Crystal record: FeNiZn4Cd2 (P4/mmm)

FeNiZn4Cd2 was modelled from MnNiZn6 (P4/mmm) by replacing 33.3% of the Zn by Cd in an ordered pattern, then replacing Mn by Fe.

How was it computed?
We optimised the atoms and lattice with plane-wave PBEsol in VASP, keeping the symmetry. For comparison we relaxed it with the machine-learned potential MACE-MPA-0.

Computing times, on virtual CPUs of a shared Intel Xeon server
Method | k-points | One run
PBEsol (VASP) | 7×7×9 | 3.2 min on 2 CPUs
MACE-MPA-0 | n/a | under 1 s on 1 CPU
One run is the wall time to compute the 8-atom cell from scratch, at fixed geometry with those k-points, plus any analysis of its bands, orbitals and charges, which differs between methods.

Optical values are for the mean permittivity over polarisations, from direct transitions, broadened by 0.1 eV or more, and lack excitons, local fields and phonons. They have a k-mesh of their own (12×12×14), which can leave them a few per cent off. Free electrons have Gaussian fillings of 0.2 eV here, and an assumed damping of 0.1 eV. In tests on known metals, the reflectance of orange or red light was typically 5 points off, but up to 30 in coloured ones such as copper and gold. In tests on known crystals, the index and extinction at 193 nm were typically 0.1 off, and at times 0.6. The density of states is a broadened average over interpolated bands, and can be 20% or more from the value at the Fermi level itself. Bulk FeNiZn4Cd2 was computed with parallel spins. At its relaxed geometry under PBEsol, one antiparallel start ends about 60 meV per magnetic atom higher, and no other order was tried.

Where are the atoms?
data_FeNiZn4Cd2
_symmetry_space_group_name_H-M 'P4/mmm'
_symmetry_Int_Tables_number 123
_cell_length_a 5.443
_cell_length_b 5.443
_cell_length_c 3.857
_cell_angle_alpha 90
_cell_angle_beta 90
_cell_angle_gamma 90
loop_
_atom_site_label
_atom_site_fract_x
_atom_site_fract_y
_atom_site_fract_z
Fe1 0 0 0
Ni1 0.5 0.5 0
Cd1 0 0.5 0
Zn1 0.2505 0.2505 0.5

What is known of its stability?
At 0 K, MACE-MPA-0 finds no imaginary vibration in a supercell of 64 atoms. In PBEsol it is unstable against its elements.

What does the calculation predict?
Property | PBEsol | MACE-MPA-0
Formation energy (eV/atom) | 0.064 | 0.074
Spin moment per atom (μB) | 0.27 | n/a
Volume per atom (Å³) | 14.29 | 15.06
Reflectance at 589 nm (%) | 53.1 | n/a
Refractive index at 589 nm | 3.18 | n/a
Extinction coefficient at 193 nm | 2.03 | n/a
Bulk modulus (GPa) | n/a | 97
Density of states at E_F (states/eV per atom) | 0.50 | n/a

It has no band gap in PBEsol, and the states at the Fermi level are mainly Fe d and Ni d.